Computed properties of Sc4As3P (Pm-3m)

Sc4As3P was built from ScAs (Fm-3m) by replacing 25% of the As by P in an ordered pattern.

How was it computed?
The geometry is from PBEsol (Quantum ESPRESSO, 40 Ry cutoff) under symmetry constraints. Values from the machine-learned potential PET-OMAD-S follow a separate relaxation.

Computing times, on virtual CPUs of a shared server
Method | k-points | One run
PBEsol (Quantum ESPRESSO) | 7×7×7 | 3.4 min on 1 CPU
r2SCAN (VASP) | 7×7×7 | not given
PET-OMAD-S | n/a | under 1 s on 1 CPU
One run is the wall time to compute the 8-atom cell from scratch, at fixed geometry with those k-points, plus any analysis of its bands, orbitals and charges, which differs between methods.

The formation energy's elemental references include orthorhombic P. The thermal expansion is from quasi-harmonic theory to first order, for the perfect crystal. Against 85 measured crystals, PBEsol's mean coefficient was typically 8% off in insulators and 12% in metals, mostly too low, and one time in ten a quarter off or more. The phonons were computed in supercells, with k-meshes of their own. The learned potential's expansion is only a rough guide: typically 10% off PBEsol's, and at times a third or more. The heat capacity is that of harmonic phonons and any free electrons at the static lattice, with the work of expansion. Against 97 measured crystals, PBEsol's heat capacity was typically 1.5% off, and one time in ten 5% or more.

Where are the atoms?
data_Sc4As3P
_symmetry_space_group_name_H-M 'Pm-3m'
_symmetry_Int_Tables_number 221
_cell_length_a 5.373
_cell_length_b 5.373
_cell_length_c 5.373
_cell_angle_alpha 90
_cell_angle_beta 90
_cell_angle_gamma 90
loop_
_atom_site_label
_atom_site_fract_x
_atom_site_fract_y
_atom_site_fract_z
Sc1 0 0 0
Sc2 0 0.5 0.5
P1 0.5 0.5 0.5
As1 0 0 0.5

What does the calculation predict?
Property | PBEsol | PET-OMAD-S
Formation energy (eV/atom) | −1.445 | −1.445
Volume per atom (Å³) | 19.39 | 19.40
Mean linear thermal expansion coefficient at 300 K (10⁻⁶/K) | 10.24 | 9.65
Heat capacity at constant pressure at 300 K (J/(K·mol of atoms)) | 23.2 | 23.3

It has no band gap in PBEsol.

What is known of its stability?
At 0 K, PBEsol finds no imaginary vibration at the zone centre. Its PBEsol energy of mixing from ScAs and ScP in the Fm-3m structure is +9 meV/atom.